Computed properties of Ag2InSn3 (Fmm2)

Ag2InSn3 was built from AgIn2 (I4/mcm) by replacing 75% of the In by Sn in an ordered pattern.

Our DFT code relaxed the cell in r2SCAN, with our DFT code's soft PAW datasets, plane waves to 500 eV, Gaussian smearing of 0.1 eV. A copy was also relaxed with the hybrid HSE06 (our DFT code), PBEsol (our DFT code) and the machine-learned potential PET-OMat-S.

Computing times, on virtual CPUs of a shared AMD EPYC server
Method | k-points | One run
r2SCAN (our DFT code) | 8×8×8 | 1.8 min on 1 CPU
PBEsol (our DFT code) | 8×8×8 | 72 s on 1 CPU
TPSS (VASP) | 8×8×8 | not given
r2SCAN-L (VASP) | 8×8×8 | not given
HSE06 (our DFT code) | 7×7×7 | 58 s on 8 CPUs
PET-OMat-S | n/a | under 1 s on 1 CPU
One run is the wall time to compute the 6-atom cell from scratch, at fixed geometry with those k-points, plus any analysis of its bands, orbitals and charges, which differs between methods.

HSE06 tends to make a metal's bands too wide and its moments too large, so a GGA is often nearer to measurement. The density of states is a broadened average over interpolated bands, and can be 20% or more from the value at the Fermi level itself.

The crystal is orthorhombic (Fmm2). Its primitive cell in POSCAR format:
Ag2InSn3
1.0
-3.5764 3.5764 2.8977
3.5764 -3.5764 2.8977
3.3855 3.3855 -2.8977
Ag Sn In
2 3 1
Direct
0.2514 0.2514 0.0028
0.7514 0.7514 0.0028
0.6559 0.1559 0.8118
0.1549 0.3486 0.5035
0.8486 0.6549 0.5035
0.3378 0.8378 0.1756

At 0 K, r2SCAN finds no imaginary vibration at the zone centre. In r2SCAN it is unstable against its elements.

Formation energy (eV/atom): r2SCAN gives 0.094, HSE06 gives 0.043, PBEsol gives −0.038, PET-OMat-S gives −0.026
Volume per atom (Å³): r2SCAN gives 23.39, HSE06 gives 23.50, PBEsol gives 22.65, PET-OMat-S gives 24.04
Bulk modulus (GPa): PBEsol gives 68, PET-OMat-S gives 55
Density of states within 0.4 eV of E_F (states/eV per atom): r2SCAN gives 0.39, HSE06 gives 0.34, PBEsol gives 0.40

It has no band gap in r2SCAN. It has none in HSE06 either.